Relaxed structures: SnSb2Te4

In a sheet of SnSb2Te4, every Sb atom was replaced by Sc, In or Bi. Each began in the structure of SnSb2Te4, and the atoms and the in-plane lattice relaxed within its symmetry.

A sheet of SnSc2Te4, relaxed in PBE:
7
Lattice="4.2563 0 0 -2.1281 3.686 0 0 0 24.27" pbc="T T F"
Te 0 0 6.797
Sc 2.128 1.229 8.263
Te 0 2.457 10.141
Sn 0 0 12.135
Te 2.128 1.229 14.129
Sc 0 2.457 16.007
Te 0 0 17.473

A sheet of SnIn2Te4, unstable to distortion according to a learned potential, relaxed in PBE:
7
Lattice="4.3503 0 0 -2.1751 3.7675 0 0 0 24.4009" pbc="T T F"
Te 0 0 6.837
In 2.175 1.256 8.3
Te 0 2.512 10.333
Sn 0 0 12.2
Te 2.175 1.256 14.068
In 0 2.512 16.1
Te 0 0 17.563

A sheet of SnBi2Te4, relaxed in PBE:
7
Lattice="4.4572 0 0 -2.2286 3.8601 0 0 0 24.9485" pbc="T T F"
Te 0 0 6.825
Bi 2.229 1.287 8.521
Te 0 2.573 10.591
Sn 0 0 12.474
Te 2.229 1.287 14.358
Bi 0 2.573 16.428
Te 0 0 18.123
